Relaxed structures: Ca6Zn5Ga

Films of Ca6Zn5Ga with (010) faces were cut to different thicknesses. Each has the bulk's composition, and bare surfaces. Indices refer to the conventional cell of the ordered crystal (Cmmm). On the cubic axes of the simpler crystal in which Zn and Ga aren't told apart, (010) is of the type {110}. The in-plane lattice was held at the bulk's, and all atoms relaxed.

The (010) surface of Ca6Zn5Ga (Cmmm), 7.6 Å film, relaxed in r2SCAN:
12
Lattice="7.3444 0 0 0 5.146 0 0 0 18.1069" pbc="T T F"
Ca 1.839 0 6.466
Ca 5.505 0 6.466
Zn 3.672 2.573 6.621
Zn 0 2.573 6.691
Zn 0 0 9.053
Ga 3.672 0 9.053
Ca 1.845 2.573 9.053
Ca 5.499 2.573 9.053
Zn 0 2.573 11.416
Zn 3.672 2.573 11.486
Ca 1.839 0 11.641
Ca 5.505 0 11.641

The (010) surface of Ca6Zn5Ga (Cmmm), 7.6 Å film, relaxed in PBEsol:
12
Lattice="7.2785 0 0 0 5.0845 0 0 0 18.1069" pbc="T T F"
Ca 1.822 0 6.481
Ca 5.456 0 6.481
Zn 0 2.542 6.722
Zn 3.639 2.542 6.671
Zn 0 0 9.053
Ga 3.639 0 9.053
Ca 1.824 2.542 9.053
Ca 5.455 2.542 9.053
Zn 0 2.542 11.384
Zn 3.639 2.542 11.436
Ca 1.822 0 11.625
Ca 5.456 0 11.625

The (010) surface of Ca6Zn5Ga (Cmmm), 15.3 Å film, relaxed in r2SCAN:
24
Lattice="7.3444 0 0 0 5.146 0 0 0 25.7469" pbc="T T F"
Ca 1.848 0 6.335
Ca 5.496 0 6.335
Zn 3.672 2.573 6.625
Zn 0 2.573 6.705
Zn 0 0 8.792
Ga 3.672 0 8.828
Ca 1.853 2.573 9.06
Ca 5.492 2.573 9.06
Ca 1.839 0 11.527
Ca 5.505 0 11.527
Zn 0 2.573 11.661
Zn 3.672 2.573 11.699
Zn 3.672 0 14.048
Zn 0 0 14.086
Ca 1.839 2.573 14.22
Ca 5.505 2.573 14.22
Ca 1.853 0 16.686
Ca 5.492 0 16.686
Ga 3.672 2.573 16.919
Zn 0 2.573 16.955
Zn 0 0 19.042
Zn 3.672 0 19.122
Ca 1.848 2.573 19.412
Ca 5.496 2.573 19.412

The (010) surface of Ca6Zn5Ga (Cmmm), 15.3 Å film, relaxed in PBEsol:
24
Lattice="7.2785 0 0 0 5.0845 0 0 0 25.7469" pbc="T T F"
Ca 1.832 0 6.401
Ca 5.447 0 6.401
Zn 3.639 2.542 6.728
Zn 0 2.542 6.789
Zn 0 0 8.842
Ga 3.639 0 8.882
Ca 1.83 2.542 9.111
Ca 5.448 2.542 9.111
Ca 1.82 0 11.545
Ca 5.458 0 11.545
Zn 0 2.542 11.679
Zn 3.639 2.542 11.682
Zn 0 0 14.068
Zn 3.639 0 14.065
Ca 1.82 2.542 14.202
Ca 5.458 2.542 14.202
Ca 1.83 0 16.636
Ca 5.448 0 16.636
Zn 0 2.542 16.904
Ga 3.639 2.542 16.865
Zn 0 0 18.958
Zn 3.639 0 19.019
Ca 1.832 2.542 19.346
Ca 5.447 2.542 19.346

The (010) surface of Ca6Zn5Ga (Cmmm), 22.9 Å film, relaxed in r2SCAN:
36
Lattice="7.3444 0 0 0 5.146 0 0 0 33.3869" pbc="T T F"
Ca 1.84 0 6.316
Ca 5.504 0 6.316
Zn 0 2.573 6.648
Zn 3.672 2.573 6.588
Zn 0 0 8.786
Ga 3.672 0 8.812
Ca 1.84 2.573 9.012
Ca 5.505 2.573 9.012
Ca 1.83 0 11.506
Ca 5.514 0 11.506
Zn 0 2.573 11.593
Zn 3.672 2.573 11.586
Zn 0 0 14.09
Zn 3.672 0 14.107
Ca 1.834 2.573 14.128
Ca 5.51 2.573 14.128
Ca 1.84 0 16.693
Ca 5.504 0 16.693
Zn 0 2.573 16.693
Ga 3.672 2.573 16.693
Zn 0 0 19.296
Zn 3.672 0 19.28
Ca 1.834 2.573 19.259
Ca 5.51 2.573 19.259
Zn 0 2.573 21.794
Zn 3.672 2.573 21.801
Ca 1.83 0 21.881
Ca 5.514 0 21.881
Ca 1.84 2.573 24.375
Ca 5.505 2.573 24.375
Zn 0 0 24.601
Ga 3.672 0 24.575
Zn 0 2.573 26.739
Zn 3.672 2.573 26.798
Ca 1.84 0 27.07
Ca 5.504 0 27.07

The (010) surface of Ca6Zn5Ga (Cmmm), 22.9 Å film, relaxed in PBEsol:
36
Lattice="7.2785 0 0 0 5.0845 0 0 0 33.3869" pbc="T T F"
Ca 1.824 0 6.421
Ca 5.454 0 6.421
Zn 3.639 2.542 6.731
Zn 0 2.542 6.772
Zn 0 0 8.874
Ga 3.639 0 8.904
Ca 1.818 2.542 9.106
Ca 5.46 2.542 9.106
Ca 1.812 0 11.566
Ca 5.466 0 11.566
Zn 3.639 2.542 11.626
Zn 0 2.542 11.655
Zn 0 0 14.12
Zn 3.639 0 14.156
Ca 1.816 2.542 14.156
Ca 5.462 2.542 14.156
Ca 1.818 0 16.693
Ca 5.46 0 16.693
Zn 0 2.542 16.693
Ga 3.639 2.542 16.693
Zn 3.639 0 19.231
Ca 1.816 2.542 19.231
Ca 5.462 2.542 19.231
Zn 0 0 19.267
Zn 0 2.542 21.732
Ca 1.812 0 21.821
Ca 5.466 0 21.821
Zn 3.639 2.542 21.761
Ca 1.818 2.542 24.281
Ca 5.46 2.542 24.281
Zn 0 0 24.513
Ga 3.639 0 24.483
Zn 0 2.542 26.615
Zn 3.639 2.542 26.656
Ca 1.824 0 26.966
Ca 5.454 0 26.966
